Crystal record: Hf4TeSe3 (Cc)

This crystal was derived from HfSe (I41md) by replacing 25% of the Se by Te in an ordered pattern, then rearranging the Te and Se atoms into a pattern of space group Cc.

How was it computed?
The geometry is from r2SCAN (VASP, 450 eV cutoff) under symmetry constraints. Values from PBEsol (VASP) and the machine-learned potential PET-MAD-S 1.6 follow a separate relaxation.

Computing times, on virtual CPUs of a shared Intel Xeon server
Method | k-points | One run
r2SCAN (VASP) | 4×4×4 | not given
r2SCAN (GPAW) | 4×4×4 | 38 min on 8 CPUs
PBEsol (VASP) | 4×4×4 | not given
HSE06 (VASP) | 2×2×2 | not given
PET-MAD-S 1.6 | n/a | under 1 s on 1 CPU
One run is the wall time to compute the 16-atom cell from scratch, at fixed geometry with those k-points, plus any analysis of its bands, orbitals and charges, which differs between methods.

Where are the atoms?
The crystal is monoclinic (Cc). Its primitive cell in extended XYZ format, in Å:
16
Lattice="-0.0078 2.5535 6.2415 -5.0879 -5.1201 -0.001 5.1191 -5.0889 -0.001" pbc="T T T"
Te 0.001 -5.08 5.218
Te -1.257 -1.256 2.099
Se 0.011 0.004 5.159
Se 2.558 -2.541 5.244
Se -2.533 -2.582 5.168
Se 1.289 -3.822 2.123
Se -3.826 -3.862 2.047
Se -1.267 -6.381 2.038
Hf 0.007 -5.012 0.025
Hf -5.042 -2.616 6.189
Hf -2.495 -0.061 6.207
Hf 2.475 -2.54 0.03
Hf 1.365 -1.266 3.151
Hf 1.239 -6.431 3.085
Hf 3.847 -3.724 3.145
Hf -1.317 -3.882 3.068

What does the calculation predict?
Property | Method and value
Formation energy (eV/atom) | r2SCAN gives −1.128, PBEsol gives −1.092, PET-MAD-S 1.6 gives −1.096
Volume per atom (Å³) | r2SCAN gives 20.32, PBEsol gives 19.81, PET-MAD-S 1.6 gives 20.40
Bulk modulus (GPa) | PET-MAD-S 1.6 gives 119

It has no band gap in r2SCAN.

What is known of its stability?
At 0 K, PET-MAD-S 1.6 finds no imaginary vibration in a supercell of 32 atoms. In r2SCAN another ordering, of space group Cc, lies 7 meV/atom lower.